Relaxed structures: MnFeNi

The amount of Cr in MnFeNi was varied, by putting it in place of one Fe atom in cells of 27 and 12 atoms. In each cell the atoms and the lattice relaxed.

Cr substituting for Fe in MnFeNi (P3m1), 11.1% Cr, relaxed in PBEsol (VASP):
{"group": "R3m", "cell": {"a": 7.291, "c": 17.974}, "sites": [["Cr", "3a", 0, 0, 0.001], ["Fe", "3a", 0, 0, 0.3368], ["Fe", "3a", 0, 0, 0.6701], ["Fe", "18c", 0.0006, 0.3327, 0.3368], ["Mn", "9b", 0.2209, 0.1105, 0.1085], ["Mn", "9b", 0.2215, 0.443, 0.1078], ["Mn", "9b", 0.2218, 0.1109, 0.7743], ["Ni", "9b", 0.1107, 0.5554, 0.555], ["Ni", "9b", 0.111, 0.5555, 0.8891], ["Ni", "9b", 0.111, 0.222, 0.5556]]}

Cr substituting for Fe in MnFeNi (P3m1), 25% Cr, relaxed in PBEsol (VASP):
{"group": "P3m1", "cell": {"a": 4.87, "c": 6.003}, "sites": [["Cr", "1a", 0, 0, 0.0071], ["Fe", "3d", 0.5001, 0.0003, 0.0093], ["Mn", "1c", "2/3", "1/3", 0.3165], ["Mn", "3d", 0.1675, 0.3351, 0.3277], ["Ni", "1b", "1/3", "2/3", 0.6682], ["Ni", "3d", 0.3342, 0.1671, 0.6657]]}
